Relaxed structures: CdZn4Se5

In CdZn4Se5, every Se atom was replaced by S or Te. Each began in the structure of CdZn4Se5, and the atoms and the lattice relaxed within its symmetry.

CdZn4Te5 (I-4m2), relaxed in PBE (VASP):
{"group": "I-4m2", "cell": {"a": 4.431, "c": 31.382}, "sites": [["Cd", "2b", 0, 0, 0.5], ["Te", "2c", 0, 0.5, 0.25], ["Te", "4f", 0, 0.5, 0.0565], ["Te", "4f", 0, 0.5, 0.6531], ["Zn", "4e", 0, 0, 0.1046], ["Zn", "4e", 0, 0, 0.2984]]}

CdZn4S5 (I-4m2), held on the lattice of CdZn4Se5, relaxed in PBE (VASP):
{"group": "I-4m2", "cell": {"a": 4.112, "c": 29.286}, "sites": [["Cd", "2b", 0, 0, 0.5], ["S", "2c", 0, 0.5, 0.25], ["S", "4f", 0, 0.5, 0.0579], ["S", "4f", 0, 0.5, 0.6539], ["Zn", "4e", 0, 0, 0.1057], ["Zn", "4e", 0, 0, 0.2981]]}
